Computed properties of ScBiO2S (Cmcm)

ScBiO2S was built from Bi2O2Se (I4/mmm) by replacing Se by S, then replacing 50% of the Bi by Sc in an ordered pattern.

VASP relaxed the cell in PBEsol, with PBE PAW potentials (O, S, Sc_sv, Bi_d), a 520 eV cutoff, Gaussian smearing of 0.02 eV. That geometry also served for the hybrid HSEsol (VASP). A copy was also relaxed with the machine-learned potential MACE-MPA-0.

Computing times, on virtual CPUs of a shared server
Method | k-points | One run
PBEsol (VASP) | 5×5×5 | 5.5 min on 1 CPU
r2SCAN (VASP) | 5×5×5 | 5.5 min on 4 CPUs
HSEsol (VASP) | 3×3×3 | 6.7 min on 12 CPUs
MACE-MPA-0 | n/a | under 1 s on 1 CPU
One run is the wall time to compute the 10-atom cell from scratch, at fixed geometry with those k-points, plus any analysis of its bands, orbitals and charges, which differs between methods.

A machine-learned potential finds that this structure, once disturbed, distorts and gains at least 71 meV per atom. Spin-orbit coupling is left out of the properties listed below, though the crystal holds Bi. The formation energy's elemental references include the S8 molecule.

The crystal is orthorhombic (Cmcm). Its primitive cell in POSCAR format:
ScBiO2S
1.0
-3.7207 -3.7207 0
3.6858 -3.6858 0
1.8603 1.8603 5.746
O S Sc Bi
4 2 2 2
Direct
0.9909 0.25 0.5
0.5091 0.75 0.5
0.5091 0.25 0.5
0.9909 0.75 0.5
0.9993 0 0.9986
0.5007 0.5 0.0014
0.8335 0.5 0.667
0.6665 0 0.333
0.3658 0 0.7316
0.1342 0.5 0.2684

Property | Method and value
Band gap (eV) | PBEsol gives 1.41, HSEsol gives 2.29
Formation energy (eV/atom) | PBEsol gives −1.982, MACE-MPA-0 gives −2.011
Volume per atom (Å³) | PBEsol gives 15.76, MACE-MPA-0 gives 16.21
Harmonic-mean electron mass (m_e) | PBEsol gives 0.536
Harmonic-mean hole mass (m_e) | PBEsol gives 1.04

In PBEsol the gap is indirect; the valence edge is mainly S p; the conduction edge is mainly Sc d and Bi p.

At 0 K, MACE-MPA-0 finds it unstable against strain.